Crystal record: HfZr3Pt4Ge4 (P-43m)

HfZr3Pt4Ge4 was modelled from TiPtGe (F-43m) by replacing Ti by Zr, then replacing 25% of the Zr by Hf in an ordered pattern.

Method
GPAW relaxed the cell in PBEsol, with GPAW's PBE PAW data sets, plane waves to 550 eV, Gaussian smearing of 0.02 eV. That geometry also served for the hybrid HSEsol (VASP) and r2SCAN (VASP). A copy was also relaxed with the machine-learned potential PET-OMat-S.

Computing times, on virtual CPUs of a shared server
Method | k-points | One run
PBEsol (GPAW) | 4×4×4 | 3.3 min on 2 CPUs
r2SCAN (VASP) | 4×4×4 | not given
HSEsol (VASP) | 2×2×2 | not given
PET-OMat-S | n/a | under 1 s on 1 CPU
One run is the wall time to compute the 12-atom cell from scratch, at fixed geometry with those k-points, plus any analysis of its bands, orbitals and charges, which differs between methods.

Spin-orbit coupling is left out of the properties listed below, though the crystal holds Pt.

Structure
Cubic, P-43m (No. 215), with a = 6.124 Å
Hf 1a (0, 0, 0)
Zr 3c (0, 1/2, 1/2)
Ge 1b (1/2, 1/2, 1/2), 3d (0, 0, 1/2)
Pt 4e (0.249, 0.249, 0.249)

Stability
At 0 K, PBEsol finds no imaginary vibration at the zone centre.

Properties
Property | Method and value
Band gap (eV) | PBEsol gives 1.20, HSEsol gives 1.62, r2SCAN gives 1.38
Formation energy (eV/atom) | PBEsol gives −1.021, PET-OMat-S gives −1.002
Volume per atom (Å³) | PBEsol gives 19.14, PET-OMat-S gives 19.83
Bulk modulus (GPa) | PBEsol gives 160, PET-OMat-S gives 142
Harmonic-mean electron mass (m_e) | PBEsol gives 1.060
Harmonic-mean hole mass (m_e) | PBEsol gives 0.39
Shear modulus (GPa) | PBEsol gives 65, PET-OMat-S gives 57
Debye temperature from elasticity (K) | PBEsol gives 304, PET-OMat-S gives 284

In PBEsol the gap is direct in this ordered cell; the valence edge is mainly Zr d and Pt p; the conduction edge is mainly Pt d and Zr d.